Relaxed structures: W4Cr9

Biaxial strain was applied to W4Cr9 in the (0001) plane. Positive strain is tensile. The atoms and the rest of the lattice relaxed, so that the only stress is the imposed one.

W4Cr9 (R-3m), relaxed in PBEsol:
{"group": "R-3m", "cell": {"a": 4.702, "c": 25.841}, "sites": [["Cr", "3a", 0, 0, 0], ["Cr", "6c", 0, 0, 0.4568], ["Cr", "18h", 0.0023, 0.5011, 0.4099], ["W", "6c", 0, 0, 0.1675], ["W", "6c", 0, 0, 0.3516]]}

W4Cr9 (R-3m), relaxed in r2SCAN+rVV10:
{"group": "R-3m", "cell": {"a": 4.71, "c": 25.931}, "sites": [["Cr", "3a", 0, 0, 0], ["Cr", "6c", 0, 0, 0.457], ["Cr", "18h", 0.0021, 0.5011, 0.4099], ["W", "6c", 0, 0, 0.1674], ["W", "6c", 0, 0, 0.3512]]}

W4Cr9 (R-3m), relaxed in HSE06:
{"group": "R-3m", "cell": {"a": 4.685, "c": 26.024}, "sites": [["Cr", "3a", 0, 0, 0], ["Cr", "6c", 0, 0, 0.4595], ["Cr", "18h", 0.0016, 0.5008, 0.4104], ["W", "6c", 0, 0, 0.1672], ["W", "6c", 0, 0, 0.3482]]}

W4Cr9 (R-3m), -0.8% biaxial strain in the (0001) plane, relaxed in r2SCAN:
{"group": "R-3m", "cell": {"a": 4.683, "c": 26.159}, "sites": [["Cr", "3a", 0, 0, 0], ["Cr", "6c", 0, 0, 0.4571], ["Cr", "18h", 0.0021, 0.501, 0.4101], ["W", "6c", 0, 0, 0.1674], ["W", "6c", 0, 0, 0.3508]]}

W4Cr9 (R-3m), -0.8% biaxial strain in the (0001) plane, relaxed in PBEsol:
{"group": "R-3m", "cell": {"a": 4.665, "c": 26.016}, "sites": [["Cr", "3a", 0, 0, 0], ["Cr", "6c", 0, 0, 0.4568], ["Cr", "18h", 0.0022, 0.5011, 0.4101], ["W", "6c", 0, 0, 0.1675], ["W", "6c", 0, 0, 0.3514]]}

W4Cr9 (R-3m), -0.8% biaxial strain in the (0001) plane, relaxed in r2SCAN+rVV10:
{"group": "R-3m", "cell": {"a": 4.672, "c": 26.1}, "sites": [["Cr", "3a", 0, 0, 0], ["Cr", "6c", 0, 0, 0.4571], ["Cr", "18h", 0.0021, 0.5011, 0.4101], ["W", "6c", 0, 0, 0.1674], ["W", "6c", 0, 0, 0.3509]]}

W4Cr9 (R-3m), -0.8% biaxial strain in the (0001) plane, relaxed in HSE06:
{"group": "R-3m", "cell": {"a": 4.647, "c": 26.19}, "sites": [["Cr", "3a", 0, 0, 0], ["Cr", "6c", 0, 0, 0.4597], ["Cr", "18h", 0.0017, 0.5008, 0.4105], ["W", "6c", 0, 0, 0.1671], ["W", "6c", 0, 0, 0.3478]]}

W4Cr9 (R-3m), -1.6% biaxial strain in the (0001) plane, relaxed in r2SCAN:
{"group": "R-3m", "cell": {"a": 4.645, "c": 26.328}, "sites": [["Cr", "3a", 0, 0, 0], ["Cr", "6c", 0, 0, 0.4573], ["Cr", "18h", 0.0021, 0.501, 0.4103], ["W", "6c", 0, 0, 0.1674], ["W", "6c", 0, 0, 0.3505]]}

W4Cr9 (R-3m), -1.6% biaxial strain in the (0001) plane, relaxed in PBEsol:
{"group": "R-3m", "cell": {"a": 4.627, "c": 26.192}, "sites": [["Cr", "3a", 0, 0, 0], ["Cr", "6c", 0, 0, 0.4569], ["Cr", "18h", 0.0022, 0.5011, 0.4102], ["W", "6c", 0, 0, 0.1675], ["W", "6c", 0, 0, 0.3512]]}

W4Cr9 (R-3m), -1.6% biaxial strain in the (0001) plane, relaxed in r2SCAN+rVV10:
{"group": "R-3m", "cell": {"a": 4.635, "c": 26.268}, "sites": [["Cr", "3a", 0, 0, 0], ["Cr", "6c", 0, 0, 0.4572], ["Cr", "18h", 0.0021, 0.5011, 0.4102], ["W", "6c", 0, 0, 0.1674], ["W", "6c", 0, 0, 0.3507]]}

W4Cr9 (R-3m), -1.6% biaxial strain in the (0001) plane, relaxed in HSE06:
{"group": "R-3m", "cell": {"a": 4.61, "c": 26.344}, "sites": [["Cr", "3a", 0, 0, 0], ["Cr", "6c", 0, 0, 0.4597], ["Cr", "18h", 0.0016, 0.5008, 0.4106], ["W", "6c", 0, 0, 0.1671], ["W", "6c", 0, 0, 0.3477]]}

W4Cr9 (R-3m), -2.4% biaxial strain in the (0001) plane, relaxed in r2SCAN:
{"group": "R-3m", "cell": {"a": 4.608, "c": 26.502}, "sites": [["Cr", "3a", 0, 0, 0], ["Cr", "6c", 0, 0, 0.4573], ["Cr", "18h", 0.0021, 0.501, 0.4104], ["W", "6c", 0, 0, 0.1674], ["W", "6c", 0, 0, 0.3505]]}

W4Cr9 (R-3m), -2.4% biaxial strain in the (0001) plane, relaxed in PBEsol:
{"group": "R-3m", "cell": {"a": 4.589, "c": 26.374}, "sites": [["Cr", "3a", 0, 0, 0], ["Cr", "6c", 0, 0, 0.4569], ["Cr", "18h", 0.0022, 0.5011, 0.4103], ["W", "6c", 0, 0, 0.1675], ["W", "6c", 0, 0, 0.3513]]}

W4Cr9 (R-3m), -2.4% biaxial strain in the (0001) plane, relaxed in r2SCAN+rVV10:
{"group": "R-3m", "cell": {"a": 4.597, "c": 26.441}, "sites": [["Cr", "3a", 0, 0, 0], ["Cr", "6c", 0, 0, 0.4572], ["Cr", "18h", 0.0021, 0.5011, 0.4104], ["W", "6c", 0, 0, 0.1674], ["W", "6c", 0, 0, 0.3507]]}

W4Cr9 (R-3m), -2.4% biaxial strain in the (0001) plane, relaxed in HSE06:
{"group": "R-3m", "cell": {"a": 4.572, "c": 26.495}, "sites": [["Cr", "3a", 0, 0, 0], ["Cr", "6c", 0, 0, 0.4598], ["Cr", "18h", 0.0016, 0.5008, 0.4107], ["W", "6c", 0, 0, 0.1671], ["W", "6c", 0, 0, 0.3476]]}

W4Cr9 (R-3m), -2.4% biaxial strain in the (0001) plane, other dimensions held, relaxed in r2SCAN:
{"group": "R-3m", "cell": {"a": 4.608, "c": 25.99}, "sites": [["Cr", "3a", 0, 0, 0], ["Cr", "6c", 0, 0, 0.4571], ["Cr", "18h", 0.0021, 0.501, 0.4102], ["W", "6c", 0, 0, 0.1674], ["W", "6c", 0, 0, 0.3509]]}

W4Cr9 (R-3m), -2.4% biaxial strain in the (0001) plane, other dimensions held, relaxed in PBEsol:
{"group": "R-3m", "cell": {"a": 4.589, "c": 25.837}, "sites": [["Cr", "3a", 0, 0, 0], ["Cr", "6c", 0, 0, 0.4569], ["Cr", "18h", 0.0022, 0.5011, 0.4102], ["W", "6c", 0, 0, 0.1675], ["W", "6c", 0, 0, 0.3514]]}

W4Cr9 (R-3m), -2.4% biaxial strain in the (0001) plane, other dimensions held, relaxed in r2SCAN+rVV10:
{"group": "R-3m", "cell": {"a": 4.597, "c": 25.933}, "sites": [["Cr", "3a", 0, 0, 0], ["Cr", "6c", 0, 0, 0.4571], ["Cr", "18h", 0.0021, 0.5011, 0.4102], ["W", "6c", 0, 0, 0.1674], ["W", "6c", 0, 0, 0.351]]}

W4Cr9 (R-3m), -2.4% biaxial strain in the (0001) plane, other dimensions held, relaxed in HSE06:
{"group": "R-3m", "cell": {"a": 4.572, "c": 26.027}, "sites": [["Cr", "3a", 0, 0, 0], ["Cr", "6c", 0, 0, 0.4592], ["Cr", "18h", 0.0016, 0.5008, 0.4105], ["W", "6c", 0, 0, 0.1672], ["W", "6c", 0, 0, 0.3484]]}
